Relaxed structures: Ga5As4Sb

A uniaxial stress strained Ga5As4Sb along [010]. Positive strain is tensile. Indices refer to the conventional cell of the ordered crystal (Cm). On the cubic axes of the simpler crystal in which As and Sb aren't told apart, [010] is of the type <110>. The atoms and the rest of the lattice relaxed, so that the only stress is the imposed one.

Ga5As4Sb (Cm), +1.5% uniaxial strain along [010], relaxed in PBEsol (GPAW):
{"group": "Cm", "cell": {"a": 13.513, "b": 4.153, "c": 9.971, "beta": 119.91}, "sites": [["As", "2a", 0.1033, 0.5, 0.6538], ["As", "2a", 0.1981, 0, 0.0422], ["As", "2a", 0.4039, 0, 0.8594], ["As", "2a", 0.4974, 0.5, 0.2478], ["Ga", "2a", 0.0018, 0, 0.0026], ["Ga", "2a", 0.089, 0.5, 0.3971], ["Ga", "2a", 0.2016, 0, 0.7966], ["Ga", "2a", 0.2966, 0.5, 0.1845], ["Ga", "2a", 0.4087, 0, 0.6157], ["Sb", "2a", 0.2997, 0.5, 0.4502]]}

Ga5As4Sb (Cm), +3% uniaxial strain along [010], relaxed in PBEsol (GPAW):
{"group": "Cm", "cell": {"a": 13.494, "b": 4.215, "c": 9.947, "beta": 120.26}, "sites": [["As", "2a", 0.0023, 0, 0.7516], ["As", "2a", 0.0956, 0.5, 0.1399], ["As", "2a", 0.3015, 0.5, 0.9573], ["As", "2a", 0.3963, 0, 0.3455], ["Ga", "2a", 0.0918, 0.5, 0.385], ["Ga", "2a", 0.2039, 0, 0.8163], ["Ga", "2a", 0.2987, 0.5, 0.204], ["Ga", "2a", 0.4115, 0, 0.6035], ["Ga", "2a", 0.4986, 0.5, 0.9979], ["Sb", "2a", 0.1999, 0, 0.5492]]}

Ga5As4Sb (Cm), +4.5% uniaxial strain along [010], relaxed in PBEsol (GPAW):
{"group": "Cm", "cell": {"a": 13.476, "b": 4.276, "c": 9.922, "beta": 120.62}, "sites": [["As", "2a", 0.0019, 0, 0.751], ["As", "2a", 0.0951, 0.5, 0.1392], ["As", "2a", 0.3012, 0.5, 0.9568], ["As", "2a", 0.3958, 0, 0.3447], ["Ga", "2a", 0.0923, 0.5, 0.3857], ["Ga", "2a", 0.2044, 0, 0.817], ["Ga", "2a", 0.299, 0.5, 0.2045], ["Ga", "2a", 0.412, 0, 0.604], ["Ga", "2a", 0.4989, 0.5, 0.9984], ["Sb", "2a", 0.1995, 0, 0.5486]]}

Ga5As4Sb (Cm), +4.5% uniaxial strain along [010], other dimensions held, relaxed in PBEsol (GPAW):
{"group": "Cm", "cell": {"a": 13.529, "b": 4.276, "c": 9.997, "beta": 119.57}, "sites": [["As", "2a", 0.002, 0, 0.7513], ["As", "2a", 0.0955, 0.5, 0.1398], ["As", "2a", 0.3011, 0.5, 0.9566], ["As", "2a", 0.3961, 0, 0.3453], ["Ga", "2a", 0.0923, 0.5, 0.3857], ["Ga", "2a", 0.204, 0, 0.8164], ["Ga", "2a", 0.2991, 0.5, 0.2042], ["Ga", "2a", 0.4116, 0, 0.6038], ["Ga", "2a", 0.499, 0.5, 0.9985], ["Sb", "2a", 0.1993, 0, 0.5484]]}
